Orthorhombic Co2PbBi3 from first principles

The starting structure is that of HfBi2 (Pnnm), with Hf replaced by Co, and the Bi on one of its sites replaced by Pb.

VASP relaxed the atoms and the lattice in PBE, with PBE PAW potentials (Co, Pb_d, Bi), a 520 eV cutoff, Gaussian smearing of 0.1 eV and 3×2×7 k-points along the computed cell's own vectors. The spins are collinear and spin–orbit coupling is left out, so no moment has an orbital part. An atom's moment is the part within a sphere round it, so the atoms' moments needn't add up to the cell's.

Computing times, on virtual CPUs of a shared Intel Xeon server
Method | k-points | Work | Runs | Total CPU time
PBE (VASP) | 3×2×7 | 1 cell of 24 atoms, relaxed | 5 | 8.9 h
A total includes any relaxation, mostly from another method's geometry, and further runs for band edges, spin states, other properties or references, whose cells and meshes can differ.

The atoms moved far, or the cell changed much in shape, as it relaxed. So its bonds may not be those of the starting structure. The PBE formation energy is against the pure elements, each relaxed by the same method, and has no fitted corrections. In a test on known compounds, such values lay typically 0.05 eV per atom from measured enthalpies, and over 0.18 in one case of ten.

The crystal is orthorhombic, Pnnm (No. 58), with a = 8.698 Å, b = 17.976 Å, c = 3.671 Å. These and the sites are of the conventional cell, and the computed one has 24 atoms.

Element | Site | Position | Spin moment in PBE (μB)
Co | 4g | 0.3468, 0.0015, 0 | −0.01
Co | 4g | 0.4957, 0.3158, 0 | 0.01
Pb | 4g | 0.7693, 0.2223, 0 | 0.00
Bi | 4g | 0.3544, 0.4472, 0 | 0.00
Bi | 4g | 0.1687, 0.1264, 0 | 0.00
Bi | 4g | 0.0026, 0.5924, 0 | 0.00

Property | Method and value
Net spin moment of the 24-atom cell | PBE gives 0.02 μB
Formation energy | PBE gives 0.264 eV/atom
Volume | PBE gives 23.92 Å³ per atom

In PBE the state given has no atom with a moment of 0.1 μB or more, and no gap or one of under 0.1 eV. Its spins started with sizes of 2.5 μB on Co. The crystal was first relaxed from a start with parallel spins, and two other patterns of signs were then tried at that geometry. Both ended with much the same moments as the first. An order that wasn't tried may lie lower. The relaxation kept the symmetry of the atoms and their starting spins. Any distortions of under 0.02 Å were then averaged out.

As the formation energy is positive, the crystal is unstable against its elements in this method.